Relaxed structures: WMoP2As2

Biaxial strain was applied to WMoP2As2 in the (100) plane. Positive strain is tensile. Indices refer to the conventional cell of the ordered crystal (Cm). The atoms and the rest of the lattice relaxed, so that the only stress is the imposed one.

WMoP2As2 (Cm), relaxed in r2SCAN (VASP):
{"group": "Cm", "cell": {"a": 11.467, "b": 3.23, "c": 5.163, "beta": 90.59}, "sites": [["As", "2a", 0.0689, 0, 0.6187], ["As", "2a", 0.2986, 0.5, 0.7991], ["Mo", "2a", 0.0922, 0.5, 0.012], ["P", "2a", 0.203, 0, 0.2937], ["P", "2a", 0.4338, 0.5, 0.1265], ["W", "2a", 0.4035, 0, 0.484]]}

WMoP2As2 (Cm), -1% biaxial strain in the (100) plane, relaxed in r2SCAN (VASP):
{"group": "Cm", "cell": {"a": 11.524, "b": 3.198, "c": 5.111, "beta": 90.6}, "sites": [["As", "2a", 0.0691, 0, 0.6175], ["As", "2a", 0.2977, 0.5, 0.7998], ["Mo", "2a", 0.0924, 0.5, 0.0125], ["P", "2a", 0.2037, 0, 0.2939], ["P", "2a", 0.4337, 0.5, 0.1252], ["W", "2a", 0.4034, 0, 0.485]]}

WMoP2As2 (Cm), -1% biaxial strain in the (100) plane, relaxed in PBEsol (VASP):
{"group": "Cm", "cell": {"a": 11.492, "b": 3.162, "c": 5.078, "beta": 90.59}, "sites": [["As", "2a", 0.0701, 0, 0.6177], ["As", "2a", 0.2949, 0.5, 0.7996], ["Mo", "2a", 0.0921, 0.5, 0.0141], ["P", "2a", 0.2062, 0, 0.2913], ["P", "2a", 0.4334, 0.5, 0.1247], ["W", "2a", 0.4034, 0, 0.4867]]}

WMoP2As2 (Cm), +1% biaxial strain in the (100) plane, relaxed in r2SCAN (VASP):
{"group": "Cm", "cell": {"a": 11.41, "b": 3.263, "c": 5.214, "beta": 90.6}, "sites": [["As", "2a", 0.0686, 0, 0.6196], ["As", "2a", 0.2994, 0.5, 0.7985], ["Mo", "2a", 0.092, 0.5, 0.0115], ["P", "2a", 0.2023, 0, 0.2935], ["P", "2a", 0.434, 0.5, 0.1277], ["W", "2a", 0.4036, 0, 0.4832]]}

WMoP2As2 (Cm), +1% biaxial strain in the (100) plane, relaxed in PBEsol (VASP):
{"group": "Cm", "cell": {"a": 11.366, "b": 3.226, "c": 5.181, "beta": 90.58}, "sites": [["As", "2a", 0.0697, 0, 0.6204], ["As", "2a", 0.2969, 0.5, 0.7982], ["Mo", "2a", 0.0917, 0.5, 0.0127], ["P", "2a", 0.2045, 0, 0.2906], ["P", "2a", 0.4337, 0.5, 0.1277], ["W", "2a", 0.4036, 0, 0.4843]]}

WMoP2As2 (Cm), +2% biaxial strain in the (100) plane, relaxed in r2SCAN (VASP):
{"group": "Cm", "cell": {"a": 11.355, "b": 3.295, "c": 5.266, "beta": 90.6}, "sites": [["As", "2a", 0.0684, 0, 0.6204], ["As", "2a", 0.3002, 0.5, 0.798], ["Mo", "2a", 0.0918, 0.5, 0.0113], ["P", "2a", 0.2016, 0, 0.2933], ["P", "2a", 0.4342, 0.5, 0.1288], ["W", "2a", 0.4037, 0, 0.4824]]}

WMoP2As2 (Cm), +2% biaxial strain in the (100) plane, relaxed in PBEsol (VASP):
{"group": "Cm", "cell": {"a": 11.308, "b": 3.258, "c": 5.232, "beta": 90.59}, "sites": [["As", "2a", 0.0695, 0, 0.6215], ["As", "2a", 0.2978, 0.5, 0.7976], ["Mo", "2a", 0.0915, 0.5, 0.0122], ["P", "2a", 0.2037, 0, 0.2903], ["P", "2a", 0.4338, 0.5, 0.1291], ["W", "2a", 0.4037, 0, 0.4833]]}

WMoP2As2 (Cm), +2% biaxial strain in the (100) plane, other dimensions held, relaxed in r2SCAN (VASP):
{"group": "Cm", "cell": {"a": 11.466, "b": 3.295, "c": 5.266, "beta": 90.6}, "sites": [["As", "2a", 0.0679, 0, 0.6197], ["As", "2a", 0.3004, 0.5, 0.7982], ["Mo", "2a", 0.0921, 0.5, 0.0117], ["P", "2a", 0.2015, 0, 0.2938], ["P", "2a", 0.4345, 0.5, 0.1282], ["W", "2a", 0.4035, 0, 0.4823]]}

WMoP2As2 (Cm), +2% biaxial strain in the (100) plane, other dimensions held, relaxed in PBEsol (VASP):
{"group": "Cm", "cell": {"a": 11.428, "b": 3.258, "c": 5.232, "beta": 90.61}, "sites": [["As", "2a", 0.069, 0, 0.6208], ["As", "2a", 0.2979, 0.5, 0.798], ["Mo", "2a", 0.0918, 0.5, 0.0126], ["P", "2a", 0.2037, 0, 0.291], ["P", "2a", 0.4343, 0.5, 0.1284], ["W", "2a", 0.4034, 0, 0.4832]]}
